Relaxed structures: Ag5In

In Ag5In, one In atom in 4 was replaced by Zn or Hg. All runs used one cell of 24 atoms, in which the atoms and the lattice relaxed.

Ag5In (R3m), relaxed in r2SCAN:
{"group": "R3m", "cell": {"a": 3.001, "c": 42.295}, "sites": [["Ag", "3a", 0, 0, 0.001], ["Ag", "3a", 0, 0, 0.1101], ["Ag", "3a", 0, 0, 0.3888], ["Ag", "3a", 0, 0, 0.4978], ["Ag", "3a", 0, 0, 0.6135], ["In", "3a", 0, 0, 0.8889]]}

Ag5In (R3m), relaxed in PBEsol:
{"group": "R3m", "cell": {"a": 2.964, "c": 41.795}, "sites": [["Ag", "3a", 0, 0, 0.001], ["Ag", "3a", 0, 0, 0.1101], ["Ag", "3a", 0, 0, 0.3888], ["Ag", "3a", 0, 0, 0.4979], ["Ag", "3a", 0, 0, 0.6133], ["In", "3a", 0, 0, 0.8889]]}

Zn substituting for In in Ag5In (R3m), 1 in 4, relaxed in r2SCAN:
{"group": "R3m", "cell": {"a": 5.936, "c": 42.249}, "sites": [["Ag", "3a", 0, 0, 0.0004], ["Ag", "3a", 0, 0, 0.1112], ["Ag", "3a", 0, 0, 0.3888], ["Ag", "3a", 0, 0, 0.498], ["Ag", "3a", 0, 0, 0.6132], ["Ag", "9b", 0.0017, 0.5009, 0.0004], ["Ag", "9b", 0.0049, 0.5024, 0.6119], ["Ag", "9b", 0.0055, 0.5027, 0.4993], ["Ag", "9b", 0.1669, 0.3337, 0.7221], ["Ag", "9b", 0.1673, 0.3345, 0.4439], ["In", "9b", 0.1669, 0.3337, 0.2222], ["Zn", "3a", 0, 0, 0.889]]}

Zn substituting for In in Ag5In (R3m), 1 in 4, relaxed in PBEsol:
{"group": "R3m", "cell": {"a": 5.866, "c": 41.75}, "sites": [["Ag", "3a", 0, 0, 0.387], ["Ag", "3a", 0, 0, 0.5019], ["Ag", "3a", 0, 0, 0.6112], ["Ag", "3a", 0, 0, 0.8889], ["Ag", "3a", 0, 0, 0.9996], ["Ag", "9b", 0.0004, 0.5002, 0.6112], ["Ag", "9b", 0.0011, 0.5005, 0.8895], ["Ag", "9b", 0.1674, 0.3349, 0.3329], ["Ag", "9b", 0.1689, 0.3378, 0.7215], ["Ag", "9b", 0.1692, 0.3383, 0.834], ["In", "9b", 0.0003, 0.5002, 0.1111], ["Zn", "3a", 0, 0, 0.1111]]}

Hg substituting for In in Ag5In (R3m), 1 in 4, relaxed in r2SCAN:
{"group": "R3m", "cell": {"a": 5.975, "c": 42.526}, "sites": [["Ag", "3a", 0, 0, 0.3867], ["Ag", "3a", 0, 0, 0.5022], ["Ag", "3a", 0, 0, 0.6112], ["Ag", "3a", 0, 0, 0.8901], ["Ag", "3a", 0, 0, 0.9989], ["Ag", "9b", 0.0005, 0.5003, 0.9989], ["Ag", "9b", 0.001, 0.5005, 0.3862], ["Ag", "9b", 0.0011, 0.5006, 0.5026], ["Ag", "9b", 0.1668, 0.3335, 0.2233], ["Ag", "9b", 0.1669, 0.3337, 0.9445], ["Hg", "3a", 0, 0, 0.1111], ["In", "9b", 0.1667, 0.3334, 0.4444]]}

Hg substituting for In in Ag5In (R3m), 1 in 4, relaxed in PBEsol:
{"group": "R3m", "cell": {"a": 5.9, "c": 42.008}, "sites": [["Ag", "3a", 0, 0, 0.3867], ["Ag", "3a", 0, 0, 0.5021], ["Ag", "3a", 0, 0, 0.6112], ["Ag", "3a", 0, 0, 0.89], ["Ag", "3a", 0, 0, 0.9989], ["Ag", "9b", 0.0002, 0.5001, 0.999], ["Ag", "9b", 0.0006, 0.5003, 0.3864], ["Ag", "9b", 0.0007, 0.5004, 0.5023], ["Ag", "9b", 0.1667, 0.3334, 0.2233], ["Ag", "9b", 0.1668, 0.3336, 0.9446], ["Hg", "3a", 0, 0, 0.1112], ["In", "9b", 0, 0.5, 0.1111]]}
